Relaxed structures: FeNiB

One point defect at a time was put into FeNiB: B vacancy (next to 3 Fe and 6 Ni); Fe vacancy (11-fold site). The perfect cell has 36 atoms. Its lattice was held, and the atoms relaxed.

FeNiB (Pmma), spin-polarized, relaxed in r2SCAN:
{"group": "Pmma", "cell": {"a": 9.61, "b": 3.007, "c": 5.625}, "sites": [["B", "2e", 0.25, 0, 0.5619], ["B", "4j", 0.088, 0.5, 0.057], ["Fe", "2e", 0.25, 0, 0.1526], ["Fe", "4i", 0.0451, 0, 0.7814], ["Ni", "2f", 0.25, 0.5, 0.81], ["Ni", "4j", 0.1205, 0.5, 0.4326]]}

FeNiB (Pmma), spin-polarized, relaxed in PBEsol:
{"group": "Pmma", "cell": {"a": 9.527, "b": 2.934, "c": 5.628}, "sites": [["B", "2f", 0.25, 0.5, 0.5577], ["B", "4i", 0.0895, 0, 0.0615], ["Fe", "2f", 0.25, 0.5, 0.1526], ["Fe", "4j", 0.045, 0.5, 0.793], ["Ni", "2e", 0.25, 0, 0.8089], ["Ni", "4i", 0.1193, 0, 0.4373]]}

A neutral B vacancy (next to 3 Fe and 6 Ni) in FeNiB (Pmma), 36-atom cell, spin-polarized, relaxed in r2SCAN:
{"group": "Amm2", "cell": {"a": 9.61, "b": 6.015, "c": 11.25}, "sites": [["B", "2a", 0, 0, 0.2748], ["B", "2a", 0, 0, 0.7815], ["B", "2b", 0.5, 0, 0.2188], ["B", "8f", 0.1607, 0.2492, 0.0282], ["B", "8f", 0.3376, 0.2495, 0.472], ["Fe", "2a", 0, 0, 0.0758], ["Fe", "2a", 0, 0, 0.5754], ["Fe", "2b", 0.5, 0, 0.4213], ["Fe", "2b", 0.5, 0, 0.9288], ["Fe", "4c", 0.205, 0, 0.8914], ["Fe", "4c", 0.2077, 0, 0.3882], ["Fe", "4c", 0.293, 0, 0.6087], ["Fe", "4c", 0.2971, 0, 0.112], ["Ni", "4d", 0, 0.2457, 0.4035], ["Ni", "4e", 0.5, 0.2382, 0.5963], ["Ni", "8f", 0.1304, 0.2474, 0.716], ["Ni", "8f", 0.3714, 0.2386, 0.7842]]}

A neutral B vacancy (next to 3 Fe and 6 Ni) in FeNiB (Pmma), 36-atom cell, spin-polarized, relaxed in PBEsol:
{"group": "Amm2", "cell": {"a": 9.527, "b": 5.868, "c": 11.255}, "sites": [["B", "2a", 0, 0, 0.2685], ["B", "2a", 0, 0, 0.7872], ["B", "2b", 0.5, 0, 0.2211], ["B", "8f", 0.16, 0.2488, 0.0297], ["B", "8f", 0.3396, 0.2487, 0.9707], ["Fe", "2a", 0, 0, 0.0732], ["Fe", "2a", 0, 0, 0.578], ["Fe", "2b", 0.5, 0, 0.4182], ["Fe", "2b", 0.5, 0, 0.9354], ["Fe", "4c", 0.2017, 0, 0.8995], ["Fe", "4c", 0.2145, 0, 0.388], ["Fe", "4c", 0.289, 0, 0.5994], ["Fe", "4c", 0.3003, 0, 0.108], ["Ni", "4d", 0, 0.2334, 0.4032], ["Ni", "4e", 0.5, 0.228, 0.5988], ["Ni", "8f", 0.1316, 0.244, 0.7181], ["Ni", "8f", 0.3718, 0.227, 0.7823]]}

A neutral Fe vacancy (11-fold site) in FeNiB (Pmma), 36-atom cell, spin-polarized, relaxed in r2SCAN:
{"group": "Amm2", "cell": {"a": 9.61, "b": 6.015, "c": 11.25}, "sites": [["B", "2a", 0, 0, 0.2641], ["B", "2a", 0, 0, 0.7942], ["B", "2b", 0.5, 0, 0.2362], ["B", "2b", 0.5, 0, 0.6955], ["B", "8f", 0.1608, 0.2445, 0.5291], ["B", "8f", 0.3386, 0.2462, 0.9712], ["Fe", "2a", 0, 0, 0.0751], ["Fe", "2a", 0, 0, 0.5778], ["Fe", "2b", 0.5, 0, 0.4228], ["Fe", "4c", 0.2002, 0, 0.9009], ["Fe", "4c", 0.2136, 0, 0.382], ["Fe", "4c", 0.2889, 0, 0.1166], ["Fe", "4c", 0.3011, 0, 0.6014], ["Ni", "4d", 0, 0.2282, 0.4034], ["Ni", "4e", 0.5, 0.2196, 0.0916], ["Ni", "8f", 0.1309, 0.2323, 0.7172], ["Ni", "8f", 0.3735, 0.2215, 0.7871]]}

A neutral Fe vacancy (11-fold site) in FeNiB (Pmma), 36-atom cell, spin-polarized, relaxed in PBEsol:
{"group": "Amm2", "cell": {"a": 9.527, "b": 5.868, "c": 11.255}, "sites": [["B", "2a", 0, 0, 0.2651], ["B", "2a", 0, 0, 0.7945], ["B", "2b", 0.5, 0, 0.2384], ["B", "2b", 0.5, 0, 0.693], ["B", "8f", 0.1609, 0.2455, 0.5306], ["B", "8f", 0.3405, 0.2433, 0.969], ["Fe", "2a", 0, 0, 0.0743], ["Fe", "2a", 0, 0, 0.5791], ["Fe", "2b", 0.5, 0, 0.4258], ["Fe", "4c", 0.1994, 0, 0.9026], ["Fe", "4c", 0.215, 0, 0.3886], ["Fe", "4c", 0.287, 0, 0.1118], ["Fe", "4c", 0.3022, 0, 0.5976], ["Ni", "4d", 0, 0.2276, 0.4042], ["Ni", "4e", 0.5, 0.217, 0.0903], ["Ni", "8f", 0.1318, 0.2346, 0.7192], ["Ni", "8f", 0.373, 0.2222, 0.7851]]}
